Ag2InGaTe4 (I-42m)

The starting structure is a calculated one from the Alexandria database (agm004786828).

Structure relaxed by HSE06 in our DFT code. Also run on that structure: r2SCAN+D3(BJ)-ATM (our DFT code). Relaxed separately: r2SCAN (our DFT code) and the machine-learned potential PET-OMat-S.

Computing times, on virtual CPUs of a shared AMD EPYC server
Method | k-points | One run
HSE06 (our DFT code) | 5×5×5 | 81 s on 6 CPUs
HSE06 (VASP) | 3×3×3 | not given
r2SCAN (our DFT code) | 5×5×5 | 72 s on 1 CPU
r2SCAN+D3(BJ)-ATM (our DFT code) | 5×5×5 | 36 s on 1 CPU
HISS (our DFT code) | 3×3×3 | 45 s on 2 CPUs
PET-OMat-S | n/a | under 1 s on 1 CPU
One run is the wall time to compute the 8-atom cell from scratch, at fixed geometry with those k-points, plus any analysis of its bands, orbitals and charges, which differs between methods. Semilocal runs correct the energies, forces and stresses of HSE06 (VASP) for a coarse k-mesh, and a single run's time leaves them out.

Spin-orbit coupling is left out of the properties listed below, though the crystal holds Te.

data_Ag2InGaTe4
_symmetry_space_group_name_H-M 'I-42m'
_symmetry_Int_Tables_number 121
_cell_length_a 6.285
_cell_length_b 6.285
_cell_length_c 13.15
_cell_angle_alpha 90
_cell_angle_beta 90
_cell_angle_gamma 90
loop_
_atom_site_label
_atom_site_fract_x
_atom_site_fract_y
_atom_site_fract_z
Ga1 0 0 0.5
Ag1 0 0.5 0.25
In1 0 0 0
Te1 0.2622 0.2622 0.1222

In has 4 Te at 2.83 Å; Ga has 4 Te at 2.65 Å; Ag has 4 Te at 2.79 Å.

At 0 K, PBEsol in our DFT code finds no imaginary vibration at the zone centre.

Property | Method and value
Band gap (eV) | HSE06 gives 0.61, r2SCAN gives 0.19, r2SCAN+D3(BJ)-ATM gives 0.20
Formation energy (eV/atom) | HSE06 gives −0.390, r2SCAN gives −0.339, PET-OMat-S gives −0.283
Volume per atom (Å³) | HSE06 gives 32.46, r2SCAN gives 32.33, PET-OMat-S gives 33.37
Bulk modulus (GPa) | PET-OMat-S gives 38
Shear modulus (GPa) | PET-OMat-S gives 14
Debye temperature from elasticity (K) | PET-OMat-S gives 165

In HSE06 the gap is direct; the valence edge is mainly Te p. The hybrid HISS in our DFT code disagrees on the band gap, giving 0.90 eV.